Relaxed structures: Lu2GaScO6

Shear strain was applied to Lu2GaScO6 between [11-20] and [1-100]. The strain is the decrease of the right angle between them, in hundredths of a radian. Only the atoms relaxed in the strained cells.

Lu2GaScO6 (P-6m2), +1.5% shear strain between [11-20] and [1-100], relaxed in LDA (VASP):
{"group": "Pm", "cell": {"a": 3.425, "b": 11.789, "c": 3.448, "beta": 119.35}, "sites": [["Ga", "1b", 0.6667, 0.5, 0.3315], ["Lu", "2c", 0, 0.2589, 0.9997], ["O", "1a", 0.9999, 0, 0.0045], ["O", "1b", 0.0001, 0.5, 0.9959], ["O", "2c", 0.3334, 0.1739, 0.665], ["O", "2c", 0.6666, 0.341, 0.3355], ["Sc", "1a", 0.3333, 0, 0.6677]]}

Lu2GaScO6 (P-6m2), +3% shear strain between [11-20] and [1-100], relaxed in LDA (VASP):
{"group": "Pm", "cell": {"a": 3.403, "b": 11.789, "c": 3.448, "beta": 118.71}, "sites": [["Ga", "1b", 0.6667, 0.5, 0.3297], ["Lu", "2c", 0, 0.2589, 0.9994], ["O", "1a", 0.9996, 0, 0.0086], ["O", "1b", 0.0004, 0.5, 0.9921], ["O", "2c", 0.3336, 0.1739, 0.6633], ["O", "2c", 0.6665, 0.341, 0.3378], ["Sc", "1a", 0.3333, 0, 0.6685]]}

Lu2GaScO6 (P-6m2), +4.5% shear strain between [11-20] and [1-100], relaxed in LDA (VASP):
{"group": "Pm", "cell": {"a": 3.381, "b": 11.789, "c": 3.448, "beta": 118.05}, "sites": [["Ga", "1b", 0.6668, 0.5, 0.3279], ["Lu", "2c", 0.9999, 0.2589, 0.9991], ["O", "1a", 0.9991, 0, 0.0127], ["O", "1b", 0.001, 0.5, 0.9884], ["O", "2c", 0.3338, 0.1739, 0.6618], ["O", "2c", 0.6662, 0.3411, 0.3399], ["Sc", "1a", 0.3332, 0, 0.6693]]}
